Relaxed structures: LiAsSe2

Films of LiAsSe2 with (110) faces were cut to different thicknesses. Each has the bulk's composition, and bare surfaces. The in-plane lattice was held at the bulk's, and all atoms relaxed.

The (110) surface of LiAsSe2 (C2/m), 5.4 Å film, relaxed in PBEsol:
8
Lattice="5.568 -0.0165 0 -0.2057 5.4323 0 0 0 15.7195" pbc="T T F"
Se 0.025 1.427 6.332
Se 2.702 4.095 6.575
As 3.291 1.364 6.746
Li -0.058 4.121 6.791
Li 0.232 1.391 8.928
As 2.451 4.131 8.974
Se 3.04 1.4 9.145
Se 0.149 4.084 9.387

The (110) surface of LiAsSe2 (C2/m), 5.4 Å film, relaxed in r2SCAN:
8
Lattice="5.7312 -0.0824 0 -0.2756 5.6151 0 0 0 15.7195" pbc="T T F"
Se -0.029 1.427 6.321
As 3.408 1.173 6.633
Se 2.738 4.249 6.663
Li -0.1 4.203 6.801
Li 0.214 1.49 8.919
Se 3.107 1.361 9.057
As 2.437 4.438 9.086
Se 0.143 4.266 9.398

The (110) surface of LiAsSe2 (C2/m), 10.8 Å film, relaxed in PBEsol (doubtful: the cells may differ in a second way, such as a distortion that only some of them made, so their differences needn't come from the stated change):
16
Lattice="5.568 -0.0165 0 -0.2057 5.4323 0 0 0 21.1298" pbc="T T F"
Se 5.504 1.436 6.346
Se 2.592 4.2 6.517
As 3.205 1.35 6.694
Li 5.401 4.139 6.678
As 2.325 4.112 8.935
Li 0.104 1.405 9.119
Se 2.865 1.493 9.108
Se -0.004 4.112 9.266
Se 0.367 1.439 11.863
Se 3.067 4.042 12.022
Li 0.259 4.147 12.011
As 3.606 1.423 12.195
As 2.726 4.185 14.436
Li 0.53 1.396 14.452
Se 3.339 1.335 14.613
Se 0.428 4.099 14.783

The (110) surface of LiAsSe2 (C2/m), 10.8 Å film, relaxed in r2SCAN (doubtful: the cells may differ in a second way, such as a distortion that only some of them made, so their differences needn't come from the stated change):
16
Lattice="5.7312 -0.0824 0 -0.2756 5.6151 0 0 0 21.1298" pbc="T T F"
Se 5.598 1.504 6.308
As 3.301 1.399 6.538
Se 2.635 4.53 6.463
Li -0.181 4.377 6.64
Se 2.899 1.742 8.945
As 2.422 4.222 8.878
Li 0.128 1.51 9.097
Se 0.113 4.29 9.23
Se 0.196 1.441 11.899
Li 0.181 4.221 12.032
Se 3.141 3.907 12.185
As 3.618 1.427 12.252
Li 0.49 1.354 14.49
As 2.739 4.25 14.592
Se 3.405 1.119 14.667
Se 0.442 4.145 14.821

The (110) surface of LiAsSe2 (C2/m), 16.2 Å film, relaxed in PBEsol (doubtful: the cells may differ in a second way, such as a distortion that only some of them made, so their differences needn't come from the stated change):
24
Lattice="5.568 -0.0165 0 -0.2057 5.4323 0 0 0 26.54" pbc="T T F"
Se 5.413 1.458 6.315
Se 2.503 4.228 6.486
Li 5.312 4.162 6.638
As 3.115 1.365 6.663
As 2.24 4.131 8.908
Li 0.018 1.428 9.107
Se 2.777 1.521 9.08
Se -0.094 4.136 9.226
Se 0.278 1.468 11.87
Li 0.144 4.172 11.92
Se 2.941 4.14 11.966
As 3.526 1.402 12.146
As 2.595 4.173 14.394
Li 0.409 1.419 14.62
Se 3.18 1.435 14.574
Se 0.276 4.123 14.67
Se 0.647 1.455 17.314
Li 0.536 4.163 17.433
Se 3.344 4.054 17.46
As 3.881 1.443 17.632
Li 0.809 1.413 19.902
As 3.006 4.21 19.877
Se 3.618 1.346 20.054
Se 0.708 4.117 20.225

The (110) surface of LiAsSe2 (C2/m), 16.2 Å film, relaxed in r2SCAN (doubtful: the cells may differ in a second way, such as a distortion that only some of them made, so their differences needn't come from the stated change):
24
Lattice="5.7312 -0.0824 0 -0.2756 5.6151 0 0 0 26.54" pbc="T T F"
Se 5.477 1.504 6.202
As 3.178 1.398 6.432
Se 2.508 4.526 6.354
Li 5.422 4.299 6.526
Se 2.793 1.738 8.837
As 2.297 4.224 8.768
Li 0.033 1.523 8.997
Se -0.017 4.3 9.118
Se 0.18 1.498 11.837
Li 0.098 4.276 11.888
Se 2.958 4.293 12.026
As 3.613 1.266 12.093
As 2.622 4.422 14.447
Se 3.277 1.395 14.514
Li 0.405 1.495 14.652
Se 0.323 4.272 14.703
Se 0.52 1.47 17.422
Li 0.47 4.247 17.543
Se 3.442 3.95 17.703
As 3.938 1.463 17.772
Li 0.813 1.389 20.014
As 3.057 4.289 20.108
Se 3.726 1.162 20.186
Se 0.758 4.184 20.338

The (110) surface of LiAsSe2 (C2/m), 21.6 Å film, relaxed in PBEsol (doubtful: the cells may differ in a second way, such as a distortion that only some of them made, so their differences needn't come from the stated change):
32
Lattice="5.568 -0.0165 0 -0.2057 5.4323 0 0 0 31.9503" pbc="T T F"
Se 5.32 1.483 6.289
Se 2.412 4.257 6.458
As 3.023 1.389 6.636
Li 5.22 4.186 6.609
As 2.149 4.153 8.881
Li 5.493 1.434 9.08
Se 2.684 1.546 9.054
Se 5.383 4.143 9.196
Se 0.184 1.491 11.844
Li 0.049 4.194 11.886
Se 2.844 4.178 11.935
As 3.433 1.41 12.118
As 2.503 4.191 14.367
Se 3.086 1.472 14.549
Li 0.317 1.443 14.608
Se 0.18 4.148 14.632
Se 0.563 1.483 17.318
Li 0.426 4.188 17.342
Se 3.225 4.143 17.402
As 3.808 1.423 17.583
As 2.878 4.205 19.833
Se 3.467 1.436 20.015
Li 0.694 1.437 20.065
Se 0.559 4.14 20.106
Se 0.928 1.472 22.754
Se 3.627 4.068 22.897
Li 0.818 4.18 22.87
As 4.162 1.462 23.069
Li 1.09 1.428 25.342
As 3.288 4.226 25.314
Se 3.899 1.357 25.492
Se 0.991 4.131 25.661

The (110) surface of LiAsSe2 (C2/m), 21.6 Å film, relaxed in r2SCAN (doubtful: the cells may differ in a second way, such as a distortion that only some of them made, so their differences needn't come from the stated change):
32
Lattice="5.7312 -0.0824 0 -0.2756 5.6151 0 0 0 31.9503" pbc="T T F"
Se 5.367 1.593 6.079
Se 2.401 4.617 6.221
As 3.069 1.482 6.305
Li 5.314 4.385 6.399
As 2.193 4.31 8.636
Se 2.683 1.828 8.715
Li 5.65 1.531 8.89
Se -0.119 4.393 8.989
Se 0.038 1.618 11.745
Li -0.013 4.401 11.755
Se 2.832 4.534 11.882
As 3.461 1.419 11.978
As 2.574 4.241 14.301
Se 3.086 1.752 14.387
Li 0.319 1.522 14.577
Se 0.269 4.309 14.593
Se 0.429 1.5 17.357
Li 0.379 4.287 17.374
As 3.856 1.486 17.649
Se 3.343 3.974 17.564
As 2.968 4.308 19.972
Se 3.597 1.192 20.068
Li 0.711 1.408 20.195
Se 0.66 4.191 20.205
Se 0.817 1.416 22.961
Li 0.779 4.196 23.06
Se 3.746 3.898 23.236
As 4.237 1.416 23.314
Li 1.116 1.341 25.551
As 3.36 4.245 25.646
Se 4.028 1.109 25.729
Se 1.063 4.134 25.871
